Relaxed structures: Sn2PtS4Se2

In Sn2PtS4Se2, every Sn atom was replaced by Ti, V, Zr or Hf. Each began in the structure of Sn2PtS4Se2, and the atoms and the lattice relaxed within its symmetry.

Sn2PtS4Se2 (C2/m), relaxed in HSE06+D3(BJ):
{"group": "C2/m", "cell": {"a": 12.589, "b": 3.652, "c": 8.599, "beta": 103.41}, "sites": [["Pt", "2a", 0, 0, 0], ["S", "4i", 0.0268, 0, 0.2817], ["S", "4i", 0.1819, 0.5, 0.6288], ["Se", "4i", 0.1372, 0.5, 0.0162], ["Sn", "4i", 0.1712, 0.5, 0.3328]]}

Ti2PtS4Se2 (C2/m), unstable to distortion according to a learned potential, relaxed in rVV10:
{"group": "C2/m", "cell": {"a": 12.868, "b": 3.58, "c": 8.479, "beta": 106.44}, "sites": [["Pt", "2a", 0, 0, 0], ["S", "4i", 0.0299, 0, 0.2977], ["S", "4i", 0.1955, 0.5, 0.6336], ["Se", "4i", 0.1464, 0.5, 0.0282], ["Ti", "4i", 0.1657, 0.5, 0.3459]]}

Ti2PtS4Se2 (C2/m), unstable to distortion according to a learned potential, relaxed in HSE06+D3(BJ):
{"group": "C2/m", "cell": {"a": 12.434, "b": 3.475, "c": 8.199, "beta": 106.64}, "sites": [["Pt", "2a", 0, 0, 0], ["S", "4i", 0.0261, 0, 0.3001], ["S", "4i", 0.1948, 0.5, 0.6356], ["Se", "4i", 0.1465, 0.5, 0.0238], ["Ti", "4i", 0.1653, 0.5, 0.3406]]}

V2PtS4Se2 (C2/m), spin-polarized, relaxed in r2SCAN+D3(BJ):
{"group": "C2/m", "cell": {"a": 12.377, "b": 3.395, "c": 8.309, "beta": 104.2}, "sites": [["Pt", "2a", 0, 0, 0], ["S", "4i", 0.0419, 0, 0.2948], ["S", "4i", 0.1808, 0.5, 0.6326], ["Se", "4i", 0.1514, 0.5, 0.0397], ["V", "4i", 0.1834, 0.5, 0.3587]]}

V2PtS4Se2 (C2/m), spin-polarized, relaxed in rVV10:
{"group": "C2/m", "cell": {"a": 12.555, "b": 3.441, "c": 8.395, "beta": 103.86}, "sites": [["Pt", "2a", 0, 0, 0], ["S", "4i", 0.0427, 0, 0.2973], ["S", "4i", 0.1812, 0.5, 0.6337], ["Se", "4i", 0.1533, 0.5, 0.0398], ["V", "4i", 0.1836, 0.5, 0.3601]]}

V2PtS4Se2 (C2/m), spin-polarized, relaxed in HSE06+D3(BJ):
{"group": "C2/m", "cell": {"a": 11.954, "b": 3.347, "c": 8.072, "beta": 102.52}, "sites": [["Pt", "2a", 0, 0, 0], ["S", "4i", 0.0406, 0, 0.299], ["S", "4i", 0.1765, 0.5, 0.6374], ["Se", "4i", 0.1556, 0.5, 0.038], ["V", "4i", 0.1852, 0.5, 0.3597]]}

Zr2PtS4Se2 (C2/m), relaxed in rVV10:
{"group": "C2/m", "cell": {"a": 12.892, "b": 3.743, "c": 9.013, "beta": 108.12}, "sites": [["Pt", "2a", 0, 0, 0], ["S", "4i", 0.0161, 0, 0.2803], ["S", "4i", 0.192, 0.5, 0.626], ["Se", "4i", 0.1438, 0.5, 0.0228], ["Zr", "4i", 0.1606, 0.5, 0.3325]]}

Zr2PtS4Se2 (C2/m), relaxed in HSE06+D3(BJ):
{"group": "C2/m", "cell": {"a": 12.466, "b": 3.648, "c": 8.725, "beta": 108.16}, "sites": [["Pt", "2a", 0, 0, 0], ["S", "4i", 0.0123, 0, 0.2813], ["S", "4i", 0.1908, 0.5, 0.6284], ["Se", "4i", 0.1431, 0.5, 0.0183], ["Zr", "4i", 0.1597, 0.5, 0.3295]]}

Hf2PtS4Se2 (C2/m), relaxed in rVV10:
{"group": "C2/m", "cell": {"a": 12.934, "b": 3.714, "c": 8.983, "beta": 107.84}, "sites": [["Hf", "4i", 0.163, 0.5, 0.333], ["Pt", "2a", 0, 0, 0], ["S", "4i", 0.02, 0, 0.2818], ["S", "4i", 0.1911, 0.5, 0.6252], ["Se", "4i", 0.1437, 0.5, 0.0237]]}

Hf2PtS4Se2 (C2/m), relaxed in HSE06+D3(BJ):
{"group": "C2/m", "cell": {"a": 12.55, "b": 3.628, "c": 8.702, "beta": 107.68}, "sites": [["Hf", "4i", 0.1622, 0.5, 0.3307], ["Pt", "2a", 0, 0, 0], ["S", "4i", 0.0165, 0, 0.2828], ["S", "4i", 0.1901, 0.5, 0.6284], ["Se", "4i", 0.1423, 0.5, 0.019]]}

Ti2PtS4Se2 (C2/m), held on the lattice of Sn2PtS4Se2, relaxed in r2SCAN+D3(BJ):
{"group": "C2/m", "cell": {"a": 13.064, "b": 3.684, "c": 8.849, "beta": 105.41}, "sites": [["Pt", "2a", 0, 0, 0], ["S", "4i", 0.0389, 0, 0.2823], ["S", "4i", 0.1961, 0.5, 0.6226], ["Se", "4i", 0.1376, 0.5, 0.0363], ["Ti", "4i", 0.1685, 0.5, 0.3478]]}

Ti2PtS4Se2 (C2/m), held on the lattice of Sn2PtS4Se2, relaxed in rVV10:
{"group": "C2/m", "cell": {"a": 12.851, "b": 3.778, "c": 8.88, "beta": 102.97}, "sites": [["Pt", "2a", 0, 0, 0], ["S", "4i", 0.0395, 0, 0.2842], ["S", "4i", 0.1928, 0.5, 0.6233], ["Se", "4i", 0.1422, 0.5, 0.0346], ["Ti", "4i", 0.1687, 0.5, 0.3513]]}

Ti2PtS4Se2 (C2/m), held on the lattice of Sn2PtS4Se2, relaxed in HSE06+D3(BJ):
{"group": "C2/m", "cell": {"a": 12.587, "b": 3.652, "c": 8.602, "beta": 103.44}, "sites": [["Pt", "2a", 0, 0, 0], ["S", "4i", 0.0359, 0, 0.2866], ["S", "4i", 0.1932, 0.5, 0.6267], ["Se", "4i", 0.1408, 0.5, 0.0332], ["Ti", "4i", 0.1688, 0.5, 0.3468]]}
